Relaxed structures: NiAs2

Films of NiAs2 with (100) faces were cut to different thicknesses. Each has the bulk's composition, and bare surfaces. The in-plane lattice was held at the bulk's, and all atoms relaxed.

The (100) surface of NiAs2 (Pnnm), 4.7 Å film, relaxed in PBEsol (VASP):
6
Lattice="5.7537 0 0 0 3.5269 0 0 0 17.2821" pbc="T T F"
As 3.729 0 6.586
Ni 5.681 0 7.662
As 2.097 0 8.378
As 4.974 1.763 8.904
Ni 2.804 1.763 9.62
As 0.853 1.763 10.696

The (100) surface of NiAs2 (Pnnm), 4.7 Å film, relaxed in PBE (CP2K):
6
Lattice="5.8528 0 0 0 3.5865 0 0 0 17.2821" pbc="T T F"
As 3.791 0 6.544
Ni 5.772 0 7.651
As 2.142 0 8.356
As 5.069 1.793 8.926
Ni 2.846 1.793 9.631
As 0.865 1.793 10.738

The (100) surface of NiAs2 (Pnnm), 7.0 Å film, relaxed in PBEsol (VASP):
9
Lattice="5.7537 0 0 0 3.5269 0 0 0 19.6133" pbc="T T F"
As 3.791 0 6.504
Ni 5.751 0 7.645
As 2.208 0 8.354
As 4.959 1.763 8.789
Ni 2.877 1.763 9.807
As 0.795 1.763 10.824
As 3.546 0 11.259
Ni 0.003 0 11.969
As 1.963 0 13.109

The (100) surface of NiAs2 (Pnnm), 7.0 Å film, relaxed in PBE (CP2K):
9
Lattice="5.8528 0 0 0 3.5865 0 0 0 19.6133" pbc="T T F"
As 3.859 0 6.447
Ni 5.851 0 7.609
As 2.261 0 8.317
As 5.05 1.793 8.776
Ni 2.926 1.793 9.807
As 0.803 1.793 10.837
As 3.592 0 11.296
Ni 0.002 0 12.004
As 1.994 0 13.166

The (100) surface of NiAs2 (Pnnm), 9.3 Å film, relaxed in PBEsol (VASP):
12
Lattice="5.7537 0 0 0 3.5269 0 0 0 21.9444" pbc="T T F"
As 3.729 0 6.545
Ni 5.716 0 7.629
As 2.142 0 8.391
As 4.942 1.763 8.772
Ni 2.87 1.763 9.844
As 0.738 1.763 10.748
As 3.615 0 11.196
Ni 5.747 0 12.101
As 2.066 0 13.173
As 5.019 1.763 13.554
Ni 2.839 1.763 14.316
As 0.852 1.763 15.4

The (100) surface of NiAs2 (Pnnm), 9.3 Å film, relaxed in PBE (CP2K):
12
Lattice="5.8528 0 0 0 3.5865 0 0 0 21.9444" pbc="T T F"
As 3.79 0 6.469
Ni 5.808 0 7.574
As 2.187 0 8.337
As 5.033 1.793 8.742
Ni 2.92 1.793 9.824
As 0.746 1.793 10.742
As 3.673 0 11.203
Ni 5.846 0 12.12
As 2.107 0 13.203
As 5.114 1.793 13.607
Ni 2.882 1.793 14.371
As 0.864 1.793 15.475

The (100) surface of NiAs2 (Pnnm), 11.7 Å film, relaxed in PBEsol (VASP):
15
Lattice="5.7537 0 0 0 3.5269 0 0 0 24.2756" pbc="T T F"
As 3.801 0 6.523
Ni 0.016 0 7.632
As 2.2 0 8.354
As 4.98 1.763 8.769
Ni 2.906 1.763 9.82
As 0.786 1.763 10.765
As 3.63 0 11.176
Ni 0 0 12.138
As 2.124 0 13.1
As 4.968 1.763 13.511
Ni 2.847 1.763 14.455
As 0.774 1.763 15.506
As 3.553 0 15.922
Ni 5.738 0 16.643
As 1.953 0 17.753

The (100) surface of NiAs2 (Pnnm), 11.7 Å film, relaxed in PBE (CP2K):
15
Lattice="5.8528 0 0 0 3.5865 0 0 0 24.2756" pbc="T T F"
As 3.867 0 6.418
Ni 0.015 0 7.548
As 2.251 0 8.271
As 5.077 1.793 8.714
Ni 2.96 1.793 9.771
As 0.799 1.793 10.738
As 3.686 0 11.161
Ni 0 0 12.138
As 2.167 0 13.115
As 5.054 1.793 13.538
Ni 2.893 1.793 14.504
As 0.776 1.793 15.562
As 3.602 0 16.005
Ni 5.838 0 16.728
As 1.986 0 17.858
